Relaxed structures: HfTi2Ni2Si3

In HfTi2Ni2Si3, every Hf atom was replaced by Zr, Nb or Ta. Each began in the structure of HfTi2Ni2Si3, and the atoms and the lattice relaxed within its symmetry.

HfTi2Ni2Si3 (Pm), relaxed in LAK (VASP):
{"group": "Pm", "cell": {"a": 4.73, "b": 3.69, "c": 6.92, "beta": 99.15}, "sites": [["Hf", "1a", 0.2844, 0, 0.9994], ["Ni", "1a", 0.8124, 0, 0.2227], ["Ni", "1b", 0.1445, 0.5, 0.7381], ["Si", "1a", 0.1351, 0, 0.547], ["Si", "1b", 0.8178, 0.5, 0.4451], ["Si", "1b", 0.8329, 0.5, 0.0064], ["Ti", "1a", 0.6676, 0, 0.7036], ["Ti", "1b", 0.3053, 0.5, 0.3377]]}

HfTi2Ni2Si3 (Pm), relaxed in vdW-DF (SIESTA):
{"group": "Pm", "cell": {"a": 4.756, "b": 3.717, "c": 7.028, "beta": 98.31}, "sites": [["Hf", "1a", 0.2875, 0, 0.0008], ["Ni", "1a", 0.8077, 0, 0.2223], ["Ni", "1b", 0.1424, 0.5, 0.7391], ["Si", "1a", 0.1455, 0, 0.5445], ["Si", "1b", 0.8128, 0.5, 0.4496], ["Si", "1b", 0.8317, 0.5, 0.0051], ["Ti", "1a", 0.6686, 0, 0.7089], ["Ti", "1b", 0.3037, 0.5, 0.3297]]}

ZrTi2Ni2Si3 (Pm), relaxed in LAK (VASP):
{"group": "Pm", "cell": {"a": 4.689, "b": 3.709, "c": 6.915, "beta": 95.21}, "sites": [["Ni", "1a", 0.8271, 0, 0.2447], ["Ni", "1b", 0.1257, 0.5, 0.733], ["Si", "1a", 0.1525, 0, 0.5423], ["Si", "1b", 0.787, 0.5, 0.0183], ["Si", "1b", 0.8342, 0.5, 0.45], ["Ti", "1a", 0.6631, 0, 0.6913], ["Ti", "1b", 0.333, 0.5, 0.3255], ["Zr", "1a", 0.2774, 0, 0.995]]}

ZrTi2Ni2Si3 (Pm), relaxed in vdW-DF (SIESTA):
{"group": "Pm", "cell": {"a": 4.714, "b": 3.722, "c": 7.043, "beta": 94.78}, "sites": [["Ni", "1a", 0.8262, 0, 0.2412], ["Ni", "1b", 0.1234, 0.5, 0.7372], ["Si", "1a", 0.1583, 0, 0.5407], ["Si", "1b", 0.7908, 0.5, 0.0129], ["Si", "1b", 0.8262, 0.5, 0.4538], ["Ti", "1a", 0.6628, 0, 0.6973], ["Ti", "1b", 0.3283, 0.5, 0.3201], ["Zr", "1a", 0.284, 0, 0.9967]]}

NbTi2Ni2Si3 (Pm), relaxed in LAK (VASP):
{"group": "Pm", "cell": {"a": 4.522, "b": 3.55, "c": 7.188, "beta": 94.71}, "sites": [["Nb", "1a", 0.2847, 0, 0.9922], ["Ni", "1a", 0.8243, 0, 0.2472], ["Ni", "1b", 0.131, 0.5, 0.7374], ["Si", "1a", 0.1593, 0, 0.534], ["Si", "1b", 0.7917, 0.5, 0.0192], ["Si", "1b", 0.8227, 0.5, 0.4638], ["Ti", "1a", 0.6624, 0, 0.7094], ["Ti", "1b", 0.3239, 0.5, 0.2968]]}

NbTi2Ni2Si3 (Pm), relaxed in vdW-DF (SIESTA):
{"group": "Pm", "cell": {"a": 4.55, "b": 3.538, "c": 7.372, "beta": 94.2}, "sites": [["Nb", "1a", 0.3003, 0, 0.9955], ["Ni", "1a", 0.8262, 0, 0.2424], ["Ni", "1b", 0.1181, 0.5, 0.7416], ["Si", "1a", 0.1626, 0, 0.5321], ["Si", "1b", 0.8018, 0.5, 0.0144], ["Si", "1b", 0.813, 0.5, 0.4657], ["Ti", "1a", 0.6561, 0, 0.7156], ["Ti", "1b", 0.3219, 0.5, 0.2927]]}

TaTi2Ni2Si3 (Pm), relaxed in LAK (VASP):
{"group": "Pm", "cell": {"a": 4.5, "b": 3.507, "c": 7.3, "beta": 95.2}, "sites": [["Ni", "1a", 0.8259, 0, 0.2413], ["Ni", "1b", 0.1325, 0.5, 0.74], ["Si", "1a", 0.1603, 0, 0.5336], ["Si", "1b", 0.79, 0.5, 0.017], ["Si", "1b", 0.8219, 0.5, 0.4647], ["Ta", "1a", 0.2822, 0, 0.993], ["Ti", "1a", 0.6645, 0, 0.7128], ["Ti", "1b", 0.3227, 0.5, 0.2975]]}

TaTi2Ni2Si3 (Pm), relaxed in vdW-DF (SIESTA):
{"group": "Pm", "cell": {"a": 4.528, "b": 3.516, "c": 7.443, "beta": 94.76}, "sites": [["Ni", "1a", 0.825, 0, 0.2381], ["Ni", "1b", 0.1256, 0.5, 0.7444], ["Si", "1a", 0.1646, 0, 0.5322], ["Si", "1b", 0.7966, 0.5, 0.0132], ["Si", "1b", 0.8143, 0.5, 0.4664], ["Ta", "1a", 0.293, 0, 0.996], ["Ti", "1a", 0.6604, 0, 0.7163], ["Ti", "1b", 0.3205, 0.5, 0.2933]]}

TaTi2Ni2Si3 (Pm), held on the lattice of HfTi2Ni2Si3, relaxed in PBEsol (VASP):
{"group": "Pm", "cell": {"a": 4.61, "b": 3.676, "c": 6.71, "beta": 95.74}, "sites": [["Ni", "1a", 0.8197, 0, 0.2339], ["Ni", "1b", 0.1318, 0.5, 0.7415], ["Si", "1a", 0.1566, 0, 0.5426], ["Si", "1b", 0.7997, 0.5, 0.014], ["Si", "1b", 0.8214, 0.5, 0.4539], ["Ta", "1a", 0.2866, 0, 0.9947], ["Ti", "1a", 0.6665, 0, 0.7111], ["Ti", "1b", 0.3176, 0.5, 0.3084]]}

TaTi2Ni2Si3 (Pm), held on the lattice of HfTi2Ni2Si3, relaxed in LAK (VASP):
{"group": "Pm", "cell": {"a": 4.73, "b": 3.689, "c": 6.925, "beta": 99.19}, "sites": [["Ni", "1a", 0.8076, 0, 0.2232], ["Ni", "1b", 0.1462, 0.5, 0.7399], ["Si", "1a", 0.1434, 0, 0.5453], ["Si", "1b", 0.8188, 0.5, 0.4512], ["Si", "1b", 0.8313, 0.5, 0.0095], ["Ta", "1a", 0.2763, 0, 0.9967], ["Ti", "1a", 0.6714, 0, 0.7161], ["Ti", "1b", 0.3049, 0.5, 0.3182]]}

TaTi2Ni2Si3 (Pm), held on the lattice of HfTi2Ni2Si3, relaxed in vdW-DF (SIESTA):
{"group": "Pm", "cell": {"a": 4.756, "b": 3.717, "c": 7.026, "beta": 98.28}, "sites": [["Ni", "1a", 0.799, 0, 0.2175], ["Ni", "1b", 0.1476, 0.5, 0.7425], ["Si", "1a", 0.1495, 0, 0.5436], ["Si", "1b", 0.8126, 0.5, 0.4551], ["Si", "1b", 0.837, 0.5, 0.0058], ["Ta", "1a", 0.2828, 0, 0.9999], ["Ti", "1a", 0.6688, 0, 0.722], ["Ti", "1b", 0.3027, 0.5, 0.3135]]}
